Relaxed structures: La7Ir3

One point defect at a time was put into La7Ir3: La vacancy (site 3 of 3); Ir-on-La antisite (site 3 of 3); H interstitial. The perfect cell has 40 atoms. Its lattice was held, and the atoms relaxed.

La7Ir3 (P63mc), relaxed in r2SCAN:
{"group": "P6_3mc", "cell": {"a": 10.149, "c": 6.625}, "sites": [["Ir", "6c", 0.187, 0.374, 0.7668], ["La", "2b", "1/3", "2/3", 0.9846], ["La", "6c", 0.0736, 0.5368, 0.5328], ["La", "6c", 0.1255, 0.2511, 0.2296]]}

La7Ir3 (P63mc), relaxed in PBEsol:
{"group": "P6_3mc", "cell": {"a": 10.032, "c": 6.437}, "sites": [["Ir", "6c", 0.187, 0.374, 0.2309], ["La", "2b", "1/3", "2/3", 0.0087], ["La", "6c", 0.0735, 0.5368, 0.4723], ["La", "6c", 0.1258, 0.2517, 0.7698]]}

A neutral La vacancy (site 3 of 3) in La7Ir3 (P63mc), 40-atom cell, relaxed in r2SCAN:
39
Lattice="10.1488 0 0 -5.0744 8.7891 0 0 0 13.2494" pbc="T T T"
La 2.999 4.128 0.096
La -0.003 5.861 0.141
Ir -0.052 3.226 1.392
Ir 2.255 7.222 1.392
Ir -2.193 7.125 1.592
La 8.246 1.099 1.738
La 1.932 1.076 1.81
La 5.109 6.578 1.81
La -1.855 4.663 3.068
La 0.109 8.064 3.068
La 5.015 2.964 3.423
Ir 7.292 1.649 4.688
Ir 2.859 1.559 4.935
Ir 5.153 5.534 4.935
La 0.03 2.221 5.031
La 3.166 7.652 5.031
La -3.099 7.648 5.103
La 2.999 4.128 6.227
La 5.117 0.682 6.392
La 7.042 4.017 6.392
La -0.055 5.891 6.79
Ir 0.015 3.294 8.1
Ir 2.229 7.129 8.1
Ir -2.234 7.149 8.231
La 1.924 1.129 8.379
La 5.059 6.559 8.379
La 8.273 1.083 8.48
La -1.96 4.689 9.728
La 1.986 4.713 9.745
La 0.034 8.142 9.728
La 5.005 2.97 10.095
Ir 7.225 1.688 11.36
Ir 2.797 1.712 11.617
Ir 4.99 5.511 11.617
La -3.163 7.686 11.718
La 0.025 2.193 11.773
La 3.188 7.671 11.773
La 5.047 0.687 13.029
La 7.003 4.075 13.029

A neutral La vacancy (site 3 of 3) in La7Ir3 (P63mc), 40-atom cell, relaxed in PBEsol:
39
Lattice="10.0316 0 0 -5.0158 8.6876 0 0 0 12.8737" pbc="T T T"
La 2.945 4.091 0.126
La -0.003 5.794 0.092
Ir -0.015 3.197 1.391
Ir 2.239 7.102 1.391
Ir -2.177 7.049 1.512
La 1.894 1.076 1.748
La 8.124 1.101 1.675
La 5.031 6.51 1.748
La -1.857 4.624 3.018
La 0.083 7.984 3.018
La 4.978 2.918 3.293
Ir 7.236 1.614 4.601
Ir 2.842 1.534 4.762
Ir 5.108 5.459 4.762
La 0.035 2.217 4.856
La 3.113 7.548 4.856
La -3.069 7.564 4.968
La 2.963 4.081 6.058
La 5.064 0.666 6.258
La 6.971 3.969 6.258
La -0.052 5.822 6.542
Ir 0.022 3.254 7.853
Ir 2.209 7.041 7.853
Ir -2.209 7.067 7.997
La 1.914 1.119 8.151
La 8.179 1.07 8.195
La 5.004 6.47 8.151
La -1.935 4.633 9.489
La 1.968 4.656 9.494
La 0.036 8.047 9.489
La 4.962 2.927 9.766
Ir 7.163 1.656 11.072
Ir 2.765 1.702 11.251
Ir 4.924 5.442 11.251
La 0.005 2.176 11.422
La -3.128 7.598 11.379
La 3.134 7.595 11.422
La 4.979 0.68 12.699
La 6.917 4.035 12.699

A neutral Ir-on-La antisite (site 3 of 3) in La7Ir3 (P63mc), 40-atom cell, relaxed in r2SCAN:
40
Lattice="10.1488 0 0 -5.0744 8.7891 0 0 0 13.2494" pbc="T T T"
La 3.103 4.068 0.131
La 0.032 5.841 0.179
Ir -2.15 7.101 1.474
La 1.884 1.128 1.848
La 8.178 1.138 1.768
Ir 0.217 3.391 1.758
La 5.04 6.593 1.848
Ir 2.246 6.906 1.758
Ir 2.243 4.564 2.962
La -1.848 4.697 3.072
La 0.083 8.041 3.072
La 4.823 3.075 3.327
Ir 7.244 1.677 4.602
Ir 2.819 1.552 4.946
Ir 5.14 5.572 4.946
La 0.013 2.257 4.969
La 3.126 7.649 4.969
La -3.087 7.642 5.131
La 2.857 4.21 6.026
La 5.114 0.727 6.359
La 7.002 3.997 6.359
La -0.088 5.91 6.785
Ir 0.008 3.297 8.099
Ir 2.223 7.134 8.099
Ir -2.23 7.147 8.226
La 1.932 1.146 8.338
La 5.048 6.543 8.338
La 8.271 1.084 8.512
La -1.935 4.69 9.713
La 2.014 4.697 9.73
La 0.045 8.12 9.713
La 5.056 2.941 10.112
Ir 2.794 1.696 11.544
Ir 7.266 1.664 11.487
Ir 5.003 5.521 11.544
La -3.189 7.701 11.701
La 0.015 2.21 11.806
La 3.168 7.671 11.806
La 4.996 0.647 13.009
La 7.012 4.139 13.009

A neutral Ir-on-La antisite (site 3 of 3) in La7Ir3 (P63mc), 40-atom cell, relaxed in PBEsol:
40
Lattice="10.0316 0 0 -5.0158 8.6876 0 0 0 12.8737" pbc="T T T"
La 3.052 4.03 0.131
La 0.035 5.771 0.136
Ir -2.151 7.034 1.443
La 8.087 1.123 1.713
Ir 0.197 3.352 1.688
Ir 2.212 6.842 1.688
La 1.867 1.116 1.776
La 4.983 6.512 1.776
Ir 2.217 4.512 2.94
La -1.847 4.652 3.026
La 0.064 7.961 3.026
La 4.81 3.015 3.214
Ir 7.175 1.65 4.505
Ir 2.803 1.539 4.764
La 0.018 2.254 4.823
Ir 5.085 5.491 4.764
La 3.073 7.545 4.823
La -3.069 7.564 4.971
La 2.826 4.16 5.884
La 5.055 0.706 6.227
La 6.932 3.957 6.227
La -0.083 5.84 6.537
Ir 0.009 3.259 7.858
Ir 2.198 7.051 7.858
Ir -2.213 7.07 7.989
La 1.918 1.134 8.109
La 4.993 6.46 8.109
La 8.163 1.079 8.235
La -1.916 4.64 9.479
La 1.995 4.64 9.472
La 0.04 8.027 9.479
La 5.004 2.903 9.77
Ir 7.193 1.639 11.16
Ir 2.767 1.677 11.189
Ir 4.947 5.453 11.189
La -3.143 7.606 11.365
La 0.011 2.19 11.455
La 3.124 7.583 11.455
La 4.952 0.644 12.682
La 6.934 4.077 12.682

A neutral H interstitial in La7Ir3 (P63mc), 40-atom cell, relaxed in r2SCAN:
{"group": "P3m1", "cell": {"a": 10.149, "c": 13.249}, "sites": [["H", "1a", 0, 0, 0.0024], ["Ir", "3d", 0.187, 0.374, 0.6181], ["Ir", "3d", 0.1875, 0.3749, 0.1179], ["Ir", "3d", 0.3735, 0.1868, 0.8682], ["Ir", "3d", 0.3741, 0.187, 0.3661], ["La", "1b", "1/3", "2/3", 0.0083], ["La", "1b", "1/3", "2/3", 0.5087], ["La", "1c", "2/3", "1/3", 0.2579], ["La", "1c", "2/3", "1/3", 0.7578], ["La", "3d", 0.0721, 0.536, 0.7333], ["La", "3d", 0.0726, 0.5363, 0.2346], ["La", "3d", 0.125, 0.2499, 0.8848], ["La", "3d", 0.1256, 0.2512, 0.3843], ["La", "3d", 0.2483, 0.1242, 0.1329], ["La", "3d", 0.2509, 0.1254, 0.6351], ["La", "3d", 0.5365, 0.0731, 0.9843], ["La", "3d", 0.5367, 0.0734, 0.4833]]}

A neutral H interstitial in La7Ir3 (P63mc), 40-atom cell, relaxed in PBEsol:
{"group": "P3m1", "cell": {"a": 10.032, "c": 12.874}, "sites": [["H", "1a", 0, 0, 0.0028], ["Ir", "3d", 0.1871, 0.3741, 0.6167], ["Ir", "3d", 0.1876, 0.3752, 0.1165], ["Ir", "3d", 0.374, 0.187, 0.8667], ["Ir", "3d", 0.374, 0.187, 0.365], ["La", "1b", "1/3", "2/3", 0.005], ["La", "1b", "1/3", "2/3", 0.5054], ["La", "1c", "2/3", "1/3", 0.2545], ["La", "1c", "2/3", "1/3", 0.7545], ["La", "3d", 0.0721, 0.536, 0.7359], ["La", "3d", 0.073, 0.5365, 0.2369], ["La", "3d", 0.1251, 0.2503, 0.8846], ["La", "3d", 0.1259, 0.2519, 0.3845], ["La", "3d", 0.2488, 0.1244, 0.133], ["La", "3d", 0.2513, 0.1257, 0.6348], ["La", "3d", 0.5366, 0.0731, 0.9868], ["La", "3d", 0.5368, 0.0736, 0.4859]]}
